Relaxed structures: GaAl5P2As4

Films of GaAl5P2As4 with (010) faces were cut to different thicknesses. Each has the bulk's composition, and bare surfaces. Indices refer to the conventional cell of the ordered crystal (Cm). The in-plane lattice was held at the bulk's, and all atoms relaxed.

The (010) surface of GaAl5P2As4 (Cm), 6.0 Å film, relaxed in PBE (VASP):
12
Lattice="6.9287 0 0 -2.307 6.5321 0 0 0 17.1148" pbc="T T F"
As -0.797 4.648 6.262
P 3.861 1.353 6.426
Al 5.951 2.291 6.921
Al 1.365 5.603 6.921
As 0.562 1.262 8.557
Al 2.953 1.995 8.557
As 2.849 4.493 8.557
Ga -1.701 5.286 8.557
Al 5.951 2.291 10.194
Al 1.365 5.603 10.194
P 3.861 1.353 10.689
As -0.797 4.648 10.853

The (010) surface of GaAl5P2As4 (Cm), 12.0 Å film, relaxed in PBE (VASP):
24
Lattice="6.9287 0 0 -2.307 6.5321 0 0 0 23.1143" pbc="T T F"
As -0.837 4.679 6.215
P 3.814 1.383 6.453
Al 5.871 2.365 6.992
Al 1.269 5.652 7.011
Ga -1.822 5.374 8.415
Al 2.838 2.075 8.502
As 0.478 1.314 8.566
As 2.772 4.556 8.598
P 3.914 1.311 10.534
As -0.697 4.581 10.518
Al 6.18 2.103 10.592
Al 1.641 5.433 10.648
Al 2.794 2.167 12.466
Al 5.027 5.369 12.522
As 0.456 1.315 12.596
P 2.761 4.578 12.58
As 3.925 1.29 14.517
As -0.675 4.58 14.548
Al 1.685 5.341 14.613
Ga -0.668 2.108 14.7
Al 2.423 2.386 16.103
Al 4.717 5.631 16.122
P 2.66 4.649 16.661
As 0.316 1.413 16.899

The (010) surface of GaAl5P2As4 (Cm), 18.0 Å film, relaxed in PBE (VASP):
36
Lattice="6.9287 0 0 -2.307 6.5321 0 0 0 29.1138" pbc="T T F"
As -0.862 4.699 6.214
P 3.786 1.4 6.463
Al 5.846 2.383 6.981
Al 1.245 5.666 7.015
Ga -1.844 5.39 8.418
As 0.456 1.33 8.545
Al 2.816 2.09 8.516
As 2.749 4.572 8.604
As -0.724 4.599 10.525
P 3.888 1.33 10.555
Al 6.153 2.122 10.56
Al 1.615 5.451 10.65
As 0.445 1.323 12.538
Al 2.771 2.181 12.501
Al 5.005 5.388 12.538
P 2.747 4.588 12.578
As 3.882 1.324 14.557
Ga -0.718 2.148 14.557
As -0.719 4.61 14.557
Al 1.638 5.372 14.557
P 2.747 4.588 16.536
As 0.445 1.323 16.575
Al 2.771 2.181 16.613
Al 5.005 5.388 16.575
Al 1.615 5.451 18.463
P 3.888 1.33 18.559
Al 6.153 2.122 18.554
As -0.724 4.599 18.588
As 2.749 4.572 20.51
As 0.456 1.33 20.569
Al 2.816 2.09 20.598
Ga -1.844 5.39 20.696
Al 5.846 2.383 22.133
Al 1.245 5.666 22.099
P 3.786 1.4 22.651
As -0.862 4.699 22.9
